Computed properties of Ba4Cd4SiGe3 (I4mm)

Ba4Cd4SiGe3 was built from CaMgGe (P4/nmm) by replacing Mg by Cd, then replacing 25% of the Ge by Si in an ordered pattern, then replacing Ca by Ba.

Method
Structure relaxed by r2SCAN in our DFT code. Relaxed separately: PBEsol (our DFT code) and the machine-learned potential SevenNet-0.

Computing times, on virtual CPUs of a shared Intel Xeon server
Method | k-points | One run
r2SCAN (our DFT code) | 5×5×5 | 4.1 min on 1 CPU
PBEsol (our DFT code) | 5×5×5 | 2 min on 1 CPU
MS0 (VASP) | 5×5×5 | not given
r2SCAN+SOC (our DFT code) | 5×5×5 | 2.8 min on 4 CPUs
HSE06 (our DFT code) | 5×5×5 | 2 min on 8 CPUs
HISS+SOC (our DFT code) | 5×5×5 | 11 min on 16 CPUs
SevenNet-0 | n/a | under 1 s on 1 CPU
One run is the wall time to compute the 12-atom cell from scratch, at fixed geometry with those k-points, plus any analysis of its bands, orbitals and charges, which differs between methods.

Structure
Tetragonal, I4mm (No. 107), with a = 6.630 Å, c = 15.816 Å
Cd 8c (0.249, 0.249, 0.2494)
Ba 2a (0, 0, 0.9134), 2a (0, 0, 0.4137), 4b (0, 1/2, 0.0861)
Si 2a (0, 0, 0.1461)
Ge 2a (0, 0, 0.6430), 4b (0, 1/2, 0.3569)

Properties
Property | r2SCAN | PBEsol | SevenNet-0
Formation energy (eV/atom) | −0.511 | −0.471 | −0.453
Volume per atom (Å³) | 28.97 | 27.68 | 29.72
Bulk modulus (GPa) | n/a | 37 | 27
Shear modulus (GPa) | n/a | 23 | 10
Debye temperature from elasticity (K) | n/a | 212 | 140
Highest TO phonon at Γ (cm⁻¹) | 205 | 210 | 161

It has no band gap in r2SCAN. It has none in HSE06 or HISS+SOC either.

Stability
At 0 K, r2SCAN finds no imaginary vibration at the zone centre.